Relaxed structures: V2O5

In V2O5, one V atom in 12 was replaced by Mo or Sn. All runs used one cell of 42 atoms, in which the atoms and the lattice relaxed.

Mo substituting for V in V2O5 (C2/c), 1 in 12, spin-polarized, relaxed in r2SCAN:
42
Lattice="-1.2629 -4.6604 5.1756 4.6851 2.3382 5.175 -7.2417 2.3644 5.207" pbc="T T T"
O -0.319 -0.543 1.306
O -0.964 0.569 3.911
V -2.595 1.143 3.94
V 0.769 1.194 3.874
O -3.526 -0.308 4.525
O 2.451 2.012 4.501
O 0.05 -2.015 5.066
O -2.571 -2.628 5.277
O -2.609 2.073 5.281
O 0.997 0.332 5.882
V 0.111 -1.128 6.41
V -3.273 -1.074 6.534
O -1.569 -0.528 6.499
V 2.638 1.229 6.54
V -5.899 1.27 6.472
O 1.803 -2.017 7.065
O -4.153 0.329 7.085
O 1.806 2.653 7.096
O -0.575 2.104 7.647
O -0.555 -2.613 7.665
O -6.529 -0.268 7.684
O -3.24 -2.029 7.865
O 2.713 0.289 7.873
O -3.243 2.655 7.863
O -5.608 -2.632 8.435
O 0.36 -0.336 8.477
O -5.606 2.032 8.469
V -6.439 -1.205 9.015
V 2.11 -1.226 9.124
O -2.258 0.559 9.069
Mo -0.56 1.113 9.073
V -4.058 1.203 9.107
O -4.852 -0.31 9.692
O -1.201 -2.01 10.276
O -1.253 2.668 10.292
O -3.908 2.055 10.472
O -0.275 0.362 11.042
O -6.257 -1.983 11.077
V -1.206 -1.083 11.625
O -2.858 -0.506 11.636
V -4.584 -1.087 11.694
O -3.475 0.566 14.273

Mo substituting for V in V2O5 (C2/c), 1 in 12, spin-polarized, relaxed in PBEsol (doubtful):
42
Lattice="-1.2571 -4.6648 5.1491 4.6871 2.3302 5.145 -7.2225 2.3482 5.1603" pbc="T T T"
O -0.316 -0.555 1.296
O -0.936 0.584 3.879
V 0.759 1.149 3.85
V -2.616 1.154 3.883
O -3.508 -0.307 4.482
O 2.432 1.999 4.475
O 0.073 -2.059 5.045
O -2.583 -2.613 5.235
O -2.606 2.086 5.229
O 1.006 0.32 5.832
V 0.135 -1.142 6.388
V -5.864 1.254 6.437
V -3.249 -1.087 6.475
O -1.555 -0.548 6.451
V 2.652 1.216 6.479
O 1.802 -2.015 7.04
O -4.149 0.328 7.039
O 1.803 2.658 7.052
O -0.542 -2.611 7.638
O -6.51 -0.275 7.637
O -0.557 2.093 7.601
O -3.225 -2.048 7.81
O 2.709 0.269 7.818
O -3.238 2.622 7.813
O -5.578 -2.65 8.39
O 0.372 -0.355 8.416
O -5.598 2.011 8.402
V -6.447 -1.216 8.974
O -2.258 0.537 9.007
Mo -0.543 1.105 9.033
V -4.011 1.154 9.036
V 2.095 -1.238 9.05
O -4.822 -0.312 9.63
O -1.171 -2.04 10.215
O -1.225 2.629 10.22
O -3.89 2.054 10.387
O -6.223 -2 10.996
O -0.254 0.353 10.968
V -4.547 -1.109 11.62
V -1.162 -1.108 11.566
O -2.837 -0.543 11.577
O -3.462 0.544 14.171

Sn substituting for V in V2O5 (C2/c), 1 in 12, relaxed in r2SCAN:
42
Lattice="-1.2387 -4.6497 5.2182 4.7389 2.3121 5.2339 -7.273 2.3601 5.209" pbc="T T T"
O -0.304 -0.479 1.306
O -0.931 0.573 3.941
V 0.766 1.134 3.888
V -2.61 1.17 3.951
O 2.461 2.009 4.536
O -3.457 -0.248 4.567
O -2.581 -2.583 5.247
O 0.089 -2.073 5.176
O -2.583 2.112 5.269
O 1.049 0.297 5.901
O -4.987 2.654 5.919
V 0.105 -1.096 6.505
O -1.547 -0.534 6.533
V -5.941 1.304 6.519
V -3.312 -1.1 6.591
V 2.711 1.202 6.554
O 1.869 -2.064 7.13
O -4.173 0.308 7.143
O 1.881 2.593 7.168
O -0.573 2.112 7.593
O -0.535 -2.612 7.754
O -6.553 -0.209 7.764
O -3.208 -2.048 7.911
O 2.828 0.252 7.869
O -3.218 2.6 7.872
O 0.511 -0.44 8.418
O -5.591 -2.588 8.525
O -5.631 2.071 8.493
V -6.52 -1.17 9.089
O -2.356 0.427 9.101
V 2.092 -1.207 9.157
V -3.911 1.129 9.155
Sn -0.482 1.078 9.309
O -4.856 -0.269 9.764
O -1.131 -2.02 10.344
O -1.258 2.67 10.404
O -3.852 2.102 10.473
O -0.17 0.315 11.201
O -2.846 -0.466 11.708
V -1.258 -1.274 11.814
V -4.527 -1.076 11.767
O -3.448 0.566 14.337

Sn substituting for V in V2O5 (C2/c), 1 in 12, relaxed in PBEsol:
42
Lattice="-1.2285 -4.6409 5.1969 4.7486 2.3074 5.2239 -7.2589 2.3525 5.1741" pbc="T T T"
O -0.305 -0.478 1.313
O -0.925 0.577 3.924
V 0.77 1.134 3.891
V -2.605 1.167 3.913
O 2.467 2.009 4.529
O -3.45 -0.248 4.559
O -2.58 -2.553 5.21
O 0.106 -2.091 5.163
O -2.577 2.13 5.228
O 1.063 0.293 5.874
O -4.966 2.648 5.88
V -3.28 -1.093 6.546
V 0.127 -1.1 6.49
O -1.534 -0.536 6.505
V 2.734 1.199 6.519
V -5.918 1.301 6.502
O 1.872 -2.058 7.109
O -4.165 0.31 7.11
O 1.883 2.584 7.153
O -0.568 2.115 7.577
O -0.514 -2.593 7.732
O -6.529 -0.195 7.736
O 2.838 0.225 7.829
O -3.201 2.574 7.819
O -3.193 -2.063 7.861
O 0.529 -0.447 8.376
O -5.603 2.066 8.448
O -5.566 -2.588 8.482
V -6.496 -1.171 9.06
V 2.119 -1.205 9.114
O -2.343 0.409 9.059
V -3.891 1.129 9.095
Sn -0.467 1.063 9.283
O -4.837 -0.267 9.722
O -1.1 -2.035 10.311
O -3.832 2.122 10.41
O -1.244 2.653 10.38
O -0.15 0.301 11.174
V -4.494 -1.075 11.695
O -2.82 -0.469 11.659
V -1.223 -1.267 11.778
O -3.419 0.562 14.28
